Relaxed structures: CsCuSe

One point defect at a time was put into CsCuSe: Se vacancy; Cs interstitial. The perfect cell has 36 atoms. Its lattice was held, and the atoms relaxed.

CsCuSe (Cmcm), relaxed in r2SCAN:
{"group": "Cmcm", "cell": {"a": 5.537, "b": 15.481, "c": 5.146}, "sites": [["Cs", "4c", 0, 0.357, 0.75], ["Cu", "4a", 0, 0, 0], ["Se", "4c", 0, 0.1207, 0.75]]}

A neutral Se vacancy in CsCuSe (Cmcm), 36-atom cell, relaxed in r2SCAN:
{"group": "C2", "cell": {"a": 16.61, "b": 15.481, "c": 11.687, "beta": 118.28}, "sites": [["Cs", "2a", 0, 0.1473, 0], ["Cs", "2b", 0, 0.6483, 0.5], ["Cs", "4c", 0.0832, 0.43, 0.2514], ["Cs", "4c", 0.0833, 0.9381, 0.7499], ["Cs", "4c", 0.1631, 0.1519, 0.4995], ["Cs", "4c", 0.1684, 0.6493, 0.0035], ["Cs", "4c", 0.2497, 0.4304, 0.7503], ["Cu", "4c", 0.0372, 0.2926, 0.6117], ["Cu", "4c", 0.0404, 0.7887, 0.1258], ["Cu", "4c", 0.1234, 0.2961, 0.8722], ["Cu", "4c", 0.1243, 0.7903, 0.3757], ["Cu", "4c", 0.2076, 0.7914, 0.6255], ["Cu", "4c", 0.2087, 0.292, 0.1237], ["Se", "2a", 0, 0.909, 0], ["Se", "4c", 0.0824, 0.6686, 0.2525], ["Se", "4c", 0.0842, 0.1742, 0.7537], ["Se", "4c", 0.1664, 0.4145, 0.0015], ["Se", "4c", 0.1673, 0.9117, 0.4994], ["Se", "4c", 0.2489, 0.6709, 0.751]]}

A neutral Se vacancy in CsCuSe (Cmcm), 36-atom cell, relaxed in PBEsol:
{"group": "C2", "cell": {"a": 16.325, "b": 15.263, "c": 11.549, "beta": 118.11}, "sites": [["Cs", "2a", 0, 0.1476, 0], ["Cs", "2b", 0, 0.6501, 0.5], ["Cs", "4c", 0.0832, 0.4297, 0.2515], ["Cs", "4c", 0.0834, 0.9375, 0.7501], ["Cs", "4c", 0.1628, 0.1528, 0.4994], ["Cs", "4c", 0.1684, 0.6496, 0.0033], ["Cs", "4c", 0.2496, 0.4301, 0.7503], ["Cu", "4c", 0.0376, 0.292, 0.6127], ["Cu", "4c", 0.0405, 0.7887, 0.1257], ["Cu", "4c", 0.1232, 0.2962, 0.8715], ["Cu", "4c", 0.1246, 0.7905, 0.3758], ["Cu", "4c", 0.2079, 0.7916, 0.6258], ["Cu", "4c", 0.2085, 0.2919, 0.1232], ["Se", "2a", 0, 0.9105, 0], ["Se", "4c", 0.0826, 0.6672, 0.2527], ["Se", "4c", 0.0844, 0.1722, 0.7542], ["Se", "4c", 0.1661, 0.416, 0.0012], ["Se", "4c", 0.1675, 0.9134, 0.4995], ["Se", "4c", 0.2489, 0.6695, 0.7511]]}

A neutral Cs interstitial in CsCuSe (Cmcm), 36-atom cell, spin-polarized, relaxed in r2SCAN:
37
Lattice="8.305 -7.7406 0 -8.305 -7.7406 0 5.5367 0 -10.2922" pbc="T T T"
Cu 8.262 -7.686 -10.278
Cu -2.679 -7.747 -10.248
Cs 5.581 -10.01 -9.071
Se 2.595 -5.885 -9.064
Cs 0 -9.896 -9.006
Se 8.305 -5.8 -9.006
Se 5.71 -13.625 -8.948
Cs 2.724 -2.27 -8.941
Cu 2.679 -7.747 -7.763
Cu -2.739 -7.766 -7.691
Cu 8.348 -7.686 -7.734
Cs 5.462 -5.931 -6.928
Se 5.499 -1.981 -6.546
Cs 2.844 -13.213 -6.422
Se 2.936 -9.549 -6.421
Se 8.185 -9.52 -6.421
Cs -0.035 -5.444 -6.41
Cu 2.845 -7.644 -5.175
Cu 8.218 -7.632 -5.153
Cu -2.771 -7.927 -5.142
Cs 5.537 -10.091 -3.86
Cs 0.258 -9.544 -3.898
Se -2.768 -6.052 -3.86
Se 2.595 -5.797 -3.871
Cs 5.537 -3.989 -3.86
Se 0.173 -13.537 -3.848
Cs 2.511 -1.804 -3.821
Cu -2.766 -7.927 -2.577
Cu 2.855 -7.632 -2.566
Cu 8.228 -7.644 -2.544
Cs 2.804 -13.185 -1.309
Se 2.889 -9.52 -1.298
Cs -0.075 -5.472 -1.297
Se -0.168 -1.808 -1.298
Se -2.731 -9.722 -1.173
Cs 5.612 -5.931 -0.791
Cu -2.798 -7.766 -0.028

A neutral Cs interstitial in CsCuSe (Cmcm), 36-atom cell, spin-polarized, relaxed in PBEsol:
37
Lattice="8.1625 -7.6313 0 -8.1625 -7.6313 0 5.4417 0 -10.1862" pbc="T T T"
Cu 8.122 -7.578 -10.175
Cu -2.637 -7.639 -10.144
Cs 5.485 -9.857 -8.979
Se 2.554 -5.78 -8.969
Se 5.609 -13.411 -8.857
Cs 0 -9.75 -8.913
Se 8.163 -5.698 -8.913
Cs 2.678 -2.226 -8.847
Cu 2.637 -7.639 -7.682
Cu 8.203 -7.578 -7.651
Cu -2.694 -7.657 -7.612
Cs 5.369 -5.839 -6.85
Se 5.409 -1.978 -6.478
Cs 2.794 -13.039 -6.353
Se 2.887 -9.438 -6.351
Se 8.041 -9.409 -6.351
Cs -0.036 -5.381 -6.347
Cu -2.723 -7.819 -5.087
Cu 2.796 -7.534 -5.122
Cu 8.077 -7.522 -5.098
Cs 0.256 -9.408 -3.855
Se 0.182 -13.321 -3.808
Cs 5.442 -9.932 -3.82
Se -2.721 -5.944 -3.82
Se 2.539 -5.69 -3.832
Cs 5.442 -3.932 -3.82
Cs 2.465 -1.776 -3.784
Cu -2.719 -7.819 -2.552
Cu 2.806 -7.522 -2.542
Cu 8.088 -7.534 -2.518
Cs 2.757 -13.013 -1.293
Se 2.842 -9.409 -1.289
Cs -0.074 -5.408 -1.287
Se -0.166 -1.807 -1.289
Se -2.688 -9.609 -1.161
Cs 5.514 -5.839 -0.789
Cu -2.748 -7.657 -0.028
